Relaxed structures: Hf2S

In Hf2S, every Hf atom was replaced by Ti, Zr or Sn. Each began in the structure of Hf2S, and the atoms and the lattice relaxed within its symmetry.

Hf2S (P63/mmc), relaxed in r2SCAN (our DFT code):
{"group": "P6_3/mmc", "cell": {"a": 3.382, "c": 11.74}, "sites": [["Hf", "4f", "1/3", "2/3", 0.1003], ["S", "2b", 0, 0, 0.25]]}

Hf2S (P63/mmc), relaxed in r2SCAN+SOC (our DFT code):
{"group": "P6_3/mmc", "cell": {"a": 3.378, "c": 11.735}, "sites": [["Hf", "4f", "1/3", "2/3", 0.1003], ["S", "2b", 0, 0, 0.25]]}

Hf2S (P63/mmc), relaxed in r2SCAN-L (VASP):
{"group": "P6_3/mmc", "cell": {"a": 3.371, "c": 11.775}, "sites": [["Hf", "4f", "1/3", "2/3", 0.0997], ["S", "2b", 0, 0, 0.25]]}

Hf2S (P63/mmc), relaxed in HSE06 (our DFT code):
{"group": "P6_3/mmc", "cell": {"a": 3.381, "c": 11.744}, "sites": [["Hf", "4f", "1/3", "2/3", 0.1005], ["S", "2b", 0, 0, 0.25]]}

Hf2S (P63/mmc), relaxed in LDA (SIESTA):
{"group": "P6_3/mmc", "cell": {"a": 3.303, "c": 11.581}, "sites": [["Hf", "4f", "1/3", "2/3", 0.1005], ["S", "2b", 0, 0, 0.25]]}

Ti2S (P63/mmc), relaxed in r2SCAN (our DFT code):
{"group": "P6_3/mmc", "cell": {"a": 3.204, "c": 10.839}, "sites": [["S", "2b", 0, 0, 0.25], ["Ti", "4f", "1/3", "2/3", 0.0994]]}

Ti2S (P63/mmc), relaxed in PBEsol (our DFT code):
{"group": "P6_3/mmc", "cell": {"a": 3.16, "c": 10.772}, "sites": [["S", "2b", 0, 0, 0.25], ["Ti", "4f", "1/3", "2/3", 0.0997]]}

Ti2S (P63/mmc), relaxed in r2SCAN+SOC (our DFT code):
{"group": "P6_3/mmc", "cell": {"a": 3.203, "c": 10.843}, "sites": [["S", "2b", 0, 0, 0.25], ["Ti", "4f", "1/3", "2/3", 0.0994]]}

Ti2S (P63/mmc), relaxed in r2SCAN-L (VASP):
{"group": "P6_3/mmc", "cell": {"a": 3.199, "c": 10.875}, "sites": [["S", "2b", 0, 0, 0.25], ["Ti", "4f", "1/3", "2/3", 0.0985]]}

Ti2S (P63/mmc), relaxed in HSE06 (our DFT code):
{"group": "P6_3/mmc", "cell": {"a": 3.176, "c": 10.791}, "sites": [["S", "2b", 0, 0, 0.25], ["Ti", "4f", "1/3", "2/3", 0.099]]}

Zr2S (P63/mmc), relaxed in r2SCAN (our DFT code):
{"group": "P6_3/mmc", "cell": {"a": 3.446, "c": 11.923}, "sites": [["S", "2b", 0, 0, 0.25], ["Zr", "4f", "1/3", "2/3", 0.1029]]}

Zr2S (P63/mmc), relaxed in PBEsol (our DFT code):
{"group": "P6_3/mmc", "cell": {"a": 3.402, "c": 11.816}, "sites": [["S", "2b", 0, 0, 0.25], ["Zr", "4f", "1/3", "2/3", 0.1041]]}

Zr2S (P63/mmc), relaxed in r2SCAN+SOC (our DFT code):
{"group": "P6_3/mmc", "cell": {"a": 3.446, "c": 11.924}, "sites": [["S", "2b", 0, 0, 0.25], ["Zr", "4f", "1/3", "2/3", 0.1029]]}

Zr2S (P63/mmc), relaxed in r2SCAN-L (VASP):
{"group": "P6_3/mmc", "cell": {"a": 3.441, "c": 11.95}, "sites": [["S", "2b", 0, 0, 0.25], ["Zr", "4f", "1/3", "2/3", 0.1023]]}

Zr2S (P63/mmc), relaxed in HSE06 (our DFT code):
{"group": "P6_3/mmc", "cell": {"a": 3.428, "c": 11.87}, "sites": [["S", "2b", 0, 0, 0.25], ["Zr", "4f", "1/3", "2/3", 0.1028]]}

Sn2S (P63/mmc), unstable to distortion according to a learned potential, relaxed in r2SCAN (our DFT code):
{"group": "P6_3/mmc", "cell": {"a": 3.549, "c": 13.439}, "sites": [["S", "2b", 0, 0, 0.25], ["Sn", "4f", "1/3", "2/3", 0.1049]]}

Sn2S (P63/mmc), unstable to distortion according to a learned potential, relaxed in PBEsol (our DFT code):
{"group": "P6_3/mmc", "cell": {"a": 3.506, "c": 13.281}, "sites": [["S", "2b", 0, 0, 0.25], ["Sn", "4f", "1/3", "2/3", 0.1037]]}

Sn2S (P63/mmc), unstable to distortion according to a learned potential, relaxed in r2SCAN+SOC (our DFT code):
{"group": "P6_3/mmc", "cell": {"a": 3.549, "c": 13.441}, "sites": [["S", "2b", 0, 0, 0.25], ["Sn", "4f", "1/3", "2/3", 0.1049]]}

Sn2S (P63/mmc), unstable to distortion according to a learned potential, relaxed in r2SCAN-L (VASP):
{"group": "P6_3/mmc", "cell": {"a": 3.553, "c": 13.577}, "sites": [["S", "2b", 0, 0, 0.25], ["Sn", "4f", "1/3", "2/3", 0.1058]]}

Sn2S (P63/mmc), unstable to distortion according to a learned potential, relaxed in HSE06 (our DFT code):
{"group": "P6_3/mmc", "cell": {"a": 3.523, "c": 13.493}, "sites": [["S", "2b", 0, 0, 0.25], ["Sn", "4f", "1/3", "2/3", 0.1056]]}

Sn2S (P63/mmc), unstable to distortion according to a learned potential, relaxed in LDA (SIESTA):
{"group": "P6_3/mmc", "cell": {"a": 3.507, "c": 13.248}, "sites": [["S", "2b", 0, 0, 0.25], ["Sn", "4f", "1/3", "2/3", 0.1032]]}

Ti2S (P63/mmc), held on the lattice of Hf2S, relaxed in r2SCAN (our DFT code):
{"group": "P6_3/mmc", "cell": {"a": 3.381, "c": 11.741}, "sites": [["S", "2b", 0, 0, 0.25], ["Ti", "4f", "1/3", "2/3", 0.1019]]}

Ti2S (P63/mmc), held on the lattice of Hf2S, relaxed in PBEsol (our DFT code):
{"group": "P6_3/mmc", "cell": {"a": 3.346, "c": 11.665}, "sites": [["S", "2b", 0, 0, 0.25], ["Ti", "4f", "1/3", "2/3", 0.1045]]}

Ti2S (P63/mmc), held on the lattice of Hf2S, relaxed in r2SCAN+SOC (our DFT code):
{"group": "P6_3/mmc", "cell": {"a": 3.378, "c": 11.735}, "sites": [["S", "2b", 0, 0, 0.25], ["Ti", "4f", "1/3", "2/3", 0.1018]]}

Ti2S (P63/mmc), held on the lattice of Hf2S, relaxed in r2SCAN-L (VASP):
{"group": "P6_3/mmc", "cell": {"a": 3.371, "c": 11.776}, "sites": [["S", "2b", 0, 0, 0.25], ["Ti", "4f", "1/3", "2/3", 0.1001]]}

Ti2S (P63/mmc), held on the lattice of Hf2S, relaxed in HSE06 (our DFT code):
{"group": "P6_3/mmc", "cell": {"a": 3.382, "c": 11.744}, "sites": [["S", "2b", 0, 0, 0.25], ["Ti", "4f", "1/3", "2/3", 0.1001]]}

Ti2S (P63/mmc), held on the lattice of Hf2S, relaxed in LDA (SIESTA):
{"group": "P6_3/mmc", "cell": {"a": 3.303, "c": 11.581}, "sites": [["S", "2b", 0, 0, 0.25], ["Ti", "4f", "1/3", "2/3", 0.1029]]}
